Computed properties of Lu2ScNbO7 (Cm)

Lu2ScNbO7 was derived from Lu2AlNbO7 (Cm; itself made from Lu2Si2O7 by substitution) by replacing Al by Sc.

Method
The geometry is from r2SCAN (VASP, 520 eV cutoff) under symmetry constraints. Values from PBEsol (VASP) and the machine-learned potential MACE-MPA-0 follow a separate relaxation.

Computing times, on virtual CPUs of a shared Intel Xeon server
Method | k-points | One run
r2SCAN (VASP) | 6×6×7 | 4.7 min on 8 CPUs
PBEsol (VASP) | 6×6×7 | 3.6 min on 6 CPUs
SCAN (VASP) | 6×6×7 | 8.8 min on 6 CPUs
MACE-MPA-0 | n/a | under 1 s on 1 CPU
One run is the wall time to compute the 11-atom cell from scratch, at fixed geometry with those k-points, plus any analysis of its bands, orbitals and charges, which differs between methods.

Structure
The crystal is monoclinic (Cm). Its primitive cell in POSCAR format:
Lu2ScNbO7
1.0
-5.7525 0.0035 0.0073
1.8024 -5.4628 0.0073
0.5749 0.7945 5.3551
O Sc Nb Lu
7 1 1 2
Direct
0.4091 0.0554 0.1935
0.9399 0.6012 0.7904
0.6012 0.9399 0.7904
0.0554 0.4091 0.1935
0.9865 0.9865 0.5025
0.4464 0.4464 0.7404
0.5684 0.5684 0.2794
0.2572 0.2572 0.3975
0.7442 0.7442 0.6022
0.3072 0.6846 0.0051
0.6846 0.3072 0.0051

Lu has 6 O at 2.14 to 2.37 Å; Sc has 5 O at 1.98 to 2.30 Å; Nb has 5 O at 1.81 to 2.27 Å.

Properties
Property | Method and value
Band gap (eV) | r2SCAN gives 4.50, PBEsol gives 4.01
Formation energy (eV/atom) | r2SCAN gives −3.571, PBEsol gives −3.343, MACE-MPA-0 gives −3.471
Volume per atom (Å³) | r2SCAN gives 15.30, PBEsol gives 15.10, MACE-MPA-0 gives 15.51
Bulk modulus (GPa) | MACE-MPA-0 gives 111
Harmonic-mean hole mass (m_e) | PBEsol gives 1.76

In r2SCAN the gap is indirect; the valence edge is mainly O p and Lu f; the conduction edge is mainly Nb d.

Stability
At 0 K, MACE-MPA-0 finds no imaginary vibration in a supercell of 22 atoms.